Relaxed structures: SnGe

Films of SnGe with (10-10) faces were cut to different thicknesses. Hydrogen caps every broken bond. The in-plane lattice was held at the bulk's, and all atoms relaxed.

The (10-10) surface of SnGe (P63mc), 3.7 Å film, hydrogen-capped, relaxed in r2SCAN:
16
Lattice="4.3251 0 0 0 14.1958 0 0 0 18.7913" pbc="T T F"
H 0 5.396 6.524
H 0 1.716 6.773
H 2.163 8.995 7.789
H 2.163 12.389 8.036
Ge 0 2.232 8.221
Sn 0 4.865 8.162
Ge 2.163 5.803 9.306
Sn 2.163 1.319 9.382
Sn 2.163 8.417 9.409
Ge 2.163 12.901 9.485
Ge 0 9.33 10.57
Sn 0 11.963 10.63
H 2.163 5.291 10.755
H 2.163 1.898 11.003
H 0 8.813 12.018
H 0 12.494 12.267

The (10-10) surface of SnGe (P63mc), 3.7 Å film, hydrogen-capped, relaxed in PBEsol:
16
Lattice="4.3182 0 0 0 14.1419 0 0 0 18.7913" pbc="T T F"
H 0 5.387 6.519
H 0 1.702 6.756
H 2.159 8.972 7.791
H 2.159 12.327 8.026
Ge 0 2.222 8.216
Sn 0 4.849 8.161
Ge 2.159 5.778 9.308
Sn 2.159 1.315 9.376
Sn 2.159 8.386 9.416
Ge 2.159 12.849 9.484
Ge 0 9.293 10.576
Sn 0 11.92 10.63
H 2.159 5.256 10.766
H 2.159 1.901 11.001
H 0 8.773 12.035
H 0 12.458 12.272

The (10-10) surface of SnGe (P63mc), 7.5 Å film, hydrogen-capped, relaxed in r2SCAN:
24
Lattice="4.3251 0 0 0 14.1958 0 0 0 22.531" pbc="T T F"
H 0 5.439 6.569
H 0 1.738 6.755
H 2.163 8.969 7.806
H 2.163 12.378 7.994
Ge 0 2.235 8.213
Sn 0 4.876 8.2
Sn 2.163 1.32 9.402
Ge 2.163 5.776 9.413
Sn 2.163 8.41 9.44
Ge 2.163 12.883 9.45
Sn 0 11.97 10.645
Ge 0 9.309 10.652
Ge 2.163 2.211 11.879
Sn 2.163 4.872 11.886
Sn 0 1.312 13.091
Ge 0 5.785 13.081
Sn 0 8.418 13.129
Ge 0 12.874 13.118
Ge 2.163 9.332 14.318
Sn 2.163 11.974 14.331
H 0 5.28 14.537
H 0 1.871 14.725
H 2.163 8.836 15.776
H 2.163 12.537 15.962

The (10-10) surface of SnGe (P63mc), 7.5 Å film, hydrogen-capped, relaxed in PBEsol:
24
Lattice="4.3182 0 0 0 14.1419 0 0 0 22.531" pbc="T T F"
H 0 5.424 6.568
H 0 1.722 6.749
H 2.159 8.953 7.805
H 2.159 12.313 7.99
Ge 0 2.223 8.22
Sn 0 4.859 8.206
Sn 2.159 1.314 9.406
Ge 2.159 5.756 9.413
Sn 2.159 8.383 9.444
Ge 2.159 12.83 9.455
Ge 0 9.274 10.656
Sn 0 11.927 10.652
Ge 2.159 2.203 11.875
Sn 2.159 4.857 11.879
Sn 0 1.313 13.087
Ge 0 5.759 13.076
Sn 0 8.385 13.125
Ge 0 12.827 13.118
Ge 2.159 9.294 14.311
Sn 2.159 11.93 14.325
H 0 5.242 14.541
H 0 1.882 14.726
H 2.159 8.793 15.782
H 2.159 12.495 15.963

The (10-10) surface of SnGe (P63mc), 11.2 Å film, hydrogen-capped, relaxed in r2SCAN:
32
Lattice="4.3251 0 0 0 14.1958 0 0 0 26.2706" pbc="T T F"
H 0 5.439 6.566
H 0 1.735 6.756
H 2.163 8.97 7.803
H 2.163 12.381 7.997
Ge 0 2.235 8.214
Sn 0 4.876 8.198
Sn 2.163 1.323 9.407
Ge 2.163 5.776 9.411
Sn 2.163 8.409 9.438
Ge 2.163 12.886 9.454
Sn 0 11.971 10.649
Ge 0 9.31 10.65
Ge 2.163 2.212 11.891
Sn 2.163 4.881 11.893
Sn 0 1.322 13.134
Ge 0 5.771 13.138
Sn 0 8.42 13.136
Ge 0 12.869 13.133
Ge 2.163 9.31 14.38
Sn 2.163 11.979 14.377
Ge 0 2.212 15.621
Sn 0 4.873 15.621
Sn 2.163 1.311 16.833
Ge 2.163 5.789 16.817
Sn 2.163 8.421 16.864
Ge 2.163 12.874 16.86
Ge 0 9.333 18.057
Sn 0 11.974 18.073
H 2.163 5.283 18.273
H 2.163 1.872 18.467
H 0 8.833 19.515
H 0 12.536 19.705

The (10-10) surface of SnGe (P63mc), 11.2 Å film, hydrogen-capped, relaxed in PBEsol:
32
Lattice="4.3182 0 0 0 14.1419 0 0 0 26.2706" pbc="T T F"
H 0 5.425 6.571
H 0 1.718 6.755
H 2.159 8.949 7.807
H 2.159 12.319 7.995
Ge 0 2.224 8.225
Sn 0 4.858 8.209
Sn 2.159 1.318 9.416
Ge 2.159 5.754 9.419
Sn 2.159 8.381 9.446
Ge 2.159 12.834 9.462
Ge 0 9.275 10.657
Sn 0 11.929 10.658
Ge 2.159 2.203 11.894
Sn 2.159 4.864 11.895
Sn 0 1.319 13.134
Ge 0 5.75 13.135
Sn 0 8.39 13.136
Ge 0 12.821 13.135
Ge 2.159 9.274 14.376
Sn 2.159 11.935 14.376
Ge 0 2.204 15.613
Sn 0 4.858 15.613
Sn 2.159 1.31 16.824
Ge 2.159 5.763 16.808
Sn 2.159 8.389 16.854
Ge 2.159 12.825 16.852
Ge 0 9.295 18.046
Sn 0 11.929 18.062
H 2.159 5.248 18.275
H 2.159 1.878 18.464
H 0 8.789 19.515
H 0 12.496 19.7

The (10-10) surface of SnGe (P63mc), 15.0 Å film, hydrogen-capped, relaxed in r2SCAN:
40
Lattice="4.3251 0 0 0 14.1958 0 0 0 30.0103" pbc="T T F"
H 0 5.439 6.564
H 0 1.735 6.755
H 2.163 8.97 7.802
H 2.163 12.381 7.997
Ge 0 2.235 8.212
Sn 0 4.877 8.196
Sn 2.163 1.323 9.406
Ge 2.163 5.777 9.41
Sn 2.163 8.41 9.437
Ge 2.163 12.887 9.454
Ge 0 9.311 10.65
Sn 0 11.972 10.65
Ge 2.163 2.212 11.89
Sn 2.163 4.88 11.893
Sn 0 1.324 13.137
Ge 0 5.771 13.138
Sn 0 8.419 13.137
Ge 0 12.872 13.135
Ge 2.163 9.31 14.38
Sn 2.163 11.979 14.38
Ge 0 2.212 15.631
Sn 0 4.881 15.631
Sn 2.163 1.321 16.874
Ge 2.163 5.774 16.876
Sn 2.163 8.422 16.874
Ge 2.163 12.869 16.873
Ge 0 9.31 18.12
Sn 0 11.978 18.117
Ge 2.163 2.213 19.36
Sn 2.163 4.874 19.36
Sn 0 1.312 20.573
Ge 0 5.789 20.556
Sn 0 8.421 20.605
Ge 0 12.875 20.601
Ge 2.163 9.333 21.798
Sn 2.163 11.975 21.814
H 0 5.283 22.013
H 0 1.873 22.208
H 2.163 8.833 23.256
H 2.163 12.537 23.446

The (10-10) surface of SnGe (P63mc), 15.0 Å film, hydrogen-capped, relaxed in PBEsol:
40
Lattice="4.3182 0 0 0 14.1419 0 0 0 30.0103" pbc="T T F"
H 0 5.426 6.57
H 0 1.719 6.754
H 2.159 8.954 7.812
H 2.159 12.314 8.001
Ge 0 2.224 8.224
Sn 0 4.859 8.209
Sn 2.159 1.318 9.416
Ge 2.159 5.756 9.42
Sn 2.159 8.383 9.452
Ge 2.159 12.834 9.467
Ge 0 9.275 10.664
Sn 0 11.93 10.665
Ge 2.159 2.203 11.895
Sn 2.159 4.863 11.897
Sn 0 1.322 13.14
Ge 0 5.748 13.139
Sn 0 8.387 13.143
Ge 0 12.824 13.143
Ge 2.159 9.274 14.382
Sn 2.159 11.935 14.383
Ge 0 2.203 15.628
Sn 0 4.864 15.627
Sn 2.159 1.316 16.867
Ge 2.159 5.753 16.867
Sn 2.159 8.393 16.871
Ge 2.159 12.819 16.871
Ge 0 9.274 18.116
Sn 0 11.934 18.113
Ge 2.159 2.205 19.346
Sn 2.159 4.859 19.345
Ge 0 5.763 20.543
Sn 0 1.312 20.559
Sn 0 8.388 20.595
Ge 0 12.827 20.591
Ge 2.159 9.295 21.787
Sn 2.159 11.93 21.801
H 0 5.243 22.009
H 0 1.883 22.198
H 2.159 8.79 23.256
H 2.159 12.497 23.44
